Crystal record: Mn6O7F5 (Cm)

The starting structure is Materials Project mp-754821.

Method
VASP relaxed the atoms and the lattice in PBE+U, with PBE PAW potentials (O, F, Mn_pv), a 520 eV cutoff, Gaussian smearing of 0.05 eV, U = 3.9 eV on Mn d and 5×5×3 k-points along the computed cell's own vectors. r2SCAN was run once at that geometry, with no U, from the same starting spins. The spins are collinear and spin–orbit coupling is left out, so no moment has an orbital part. An atom's moment is the part within a sphere round it, so the atoms' moments needn't add up to the cell's. In a test, such moments on V to Ni lay typically 0.2 to 0.4 μB from measured ordered moments. In a test, a search of spin orders like the one below ended with antiparallel spins for three in four known antiferromagnets, and with parallel ones for seven in eight ferromagnets.

Computing times, on virtual CPUs of a shared server
Method | k-points | Work | Runs | Total CPU time
PBE+U (VASP) | 5×5×3 | 1 cell of 18 atoms, relaxed | 6 | 3.3 h
r2SCAN (VASP) | 5×5×3 | 1 cell of 18 atoms, fixed geometry | 1 | 91 min
A total includes any relaxation, mostly from another method's geometry, and further runs for band edges, spin states, other properties or references, whose cells and meshes can differ.

The PBE+U formation energy is against the pure elements, each relaxed by the same method but with no U on Mn. It includes the fitted corrections of Wang et al. (2021) that the Materials Project uses: −0.687 eV for each O, −0.462 eV for each F and −1.668 eV for each Mn. In a test on known compounds, such values lay typically 0.05 eV per atom from measured enthalpies, and over 0.18 in one case of ten. It doesn't show whether the crystal is stable against other compounds.

Structure
The crystal is monoclinic, Cm (No. 8), with a = 9.380 Å, b = 6.262 Å, c = 8.029 Å, β = 117.8°. These and the sites are of the conventional cell, and the computed one has 18 atoms.

Element | Site | Position | Spin moment in PBE+U (μB) | Spin moment in r2SCAN (μB)
O | 4b | 0.1663, 0.1965, 0.6668 | −0.06 | 0.00
O | 4b | 0.3368, 0.3054, 0.3277 | −0.07 | −0.01
O | 2a | 0.5674, 0, 0.3936 | −0.12 | −0.03
O | 4b | 0.4960, 0.1967, 0.0087 | −0.07 | −0.01
F | 2a | 0.1215, 0, 0.3000 | 0.05 | 0.07
F | 2a | 0.4568, 0, 0.6437 | 0.02 | 0.05
F | 2a | 0.7659, 0, 0.9372 | 0.01 | 0.03
F | 2a | 0.8789, 0, 0.6936 | 0.02 | 0.05
F | 2a | 0.2134, 0, 0.0256 | 0.05 | 0.08
Mn | 2a | 0.3325, 0, 0.8371 | 3.89 | 3.77
Mn | 2a | 0.6628, 0, 0.6535 | 3.25 | 3.10
Mn | 2a | 0.3435, 0, 0.3285 | 3.91 | 3.79
Mn | 2a | 0.6593, 0, 0.1867 | 3.86 | 3.73
Mn | 2a | 0.0041, 0, 0.4907 | 3.91 | 3.80
Mn | 2a | 0.9954, 0, 0.0031 | 3.90 | 3.81

Results
Net spin moment of the 18-atom cell: PBE+U gives 23.00 μB, r2SCAN gives 22.99 μB
Formation energy: PBE+U gives −2.253 eV/atom
Volume: PBE+U gives 11.58 Å³ per atom

In PBE+U the state given has parallel spins, and a gap at the computed k-points. Its spins started with sizes of 5 μB on Mn. The crystal was first relaxed from a start with parallel spins, and two other patterns of signs were then tried at that geometry. The first state is the one given. The nearest other had antiparallel spins that don't cancel, with a net moment of 1.00 μB for this cell, and lay within 1 meV per atom of Mn of it, above or below. So small a difference leaves the true order open. The relaxation kept the symmetry of the atoms and their starting spins. Any distortions of under 0.02 Å were then averaged out.